Relaxed structures: Al3Ga2P3As2

One point defect at a time was put into Al3Ga2P3As2: Al-on-Ga antisite (next to 3 As and 1 P); Al vacancy (next to 4 As). The perfect cell has 30 atoms. Its lattice was held, and the atoms relaxed.

Al3Ga2P3As2 (Cm), relaxed in PBEsol (VASP):
{"group": "Cm", "cell": {"a": 6.788, "b": 3.919, "c": 16.167, "beta": 98.05}, "sites": [["Al", "2a", 0.2027, 0, 0.6076], ["Al", "2a", 0.2996, 0.5, 0.3997], ["Al", "2a", 0.4993, 0.5, 0.9979], ["As", "2a", 0.151, 0, 0.454], ["As", "2a", 0.2488, 0.5, 0.2465], ["Ga", "2a", 0.1011, 0.5, 0.8024], ["Ga", "2a", 0.3974, 0, 0.1924], ["P", "2a", 0.0518, 0.5, 0.6547], ["P", "2a", 0.3483, 0, 0.045], ["P", "2a", 0.4502, 0.5, 0.85]]}

A neutral Al-on-Ga antisite (next to 3 As and 1 P) in Al3Ga2P3As2 (Cm), 30-atom cell, relaxed in PBEsol (VASP):
30
Lattice="-5.8787 -3.3941 0 5.8787 -3.3941 0 1.9596 1.1314 16.0077" pbc="T T T"
P 0 -4.525 0.709
P -1.959 -1.131 0.723
P 1.96 -1.131 0.723
Al 0 -4.525 3.072
Ga -1.959 -1.131 3.084
Ga 1.96 -1.131 3.084
As -3.919 -2.263 3.948
As 0 -2.263 3.948
As 3.919 -2.263 3.949
Al -3.916 -2.263 6.4
Al 0.001 -2.26 6.4
Al 3.919 -2.263 6.4
As -1.957 -3.394 7.27
As 1.96 -3.394 7.27
As 5.88 -3.392 7.27
Al -1.96 -3.394 9.726
Al 1.959 -3.395 9.725
Al -0.001 0 9.726
P -0.001 -4.526 10.481
P -1.961 -1.132 10.48
P 1.959 -1.132 10.48
Ga -0.001 -4.526 12.843
Ga -1.961 -1.132 12.843
Ga 1.958 -1.133 12.843
P -3.92 -2.265 13.604
P -0.002 -2.263 13.604
P 3.919 -2.263 13.604
Al -3.919 -2.266 15.971
Al -0.003 -2.261 15.971
Al 3.922 -2.261 15.971

A neutral Al vacancy (next to 4 As) in Al3Ga2P3As2 (Cm), 30-atom cell, spin-polarized, relaxed in PBEsol (VASP):
29
Lattice="-5.8787 -3.3941 0 5.8787 -3.3941 0 1.9596 1.1314 16.0077" pbc="T T T"
P 0 -4.514 0.748
P -1.95 -1.137 0.748
P 1.955 -1.134 0.748
Ga 0.006 -4.441 3.136
Ga -1.883 -1.169 3.136
Ga 1.901 -1.165 3.133
As 1.965 -5.652 3.979
As 3.926 -2.26 3.979
As 0.01 -2.257 4.248
Al 1.961 -5.655 6.463
Al 3.921 -2.262 6.463
As -1.703 -3.246 7.17
As 1.7 -3.242 7.165
As 0.002 -0.301 7.165
Al -1.948 -3.388 9.645
Al 1.935 -3.386 9.644
Al -0.006 -0.025 9.644
P -0.006 -4.541 10.436
P 3.902 -4.523 10.436
P 1.963 -1.129 10.441
Ga -0.003 -4.535 12.813
Ga 3.909 -4.523 12.813
Ga 1.963 -1.13 12.821
P 1.956 -5.655 13.602
P -0.006 -2.266 13.585
P 3.919 -2.267 13.602
Al 1.961 -5.653 15.99
Al 0 -2.263 15.98
Al 3.923 -2.263 15.99
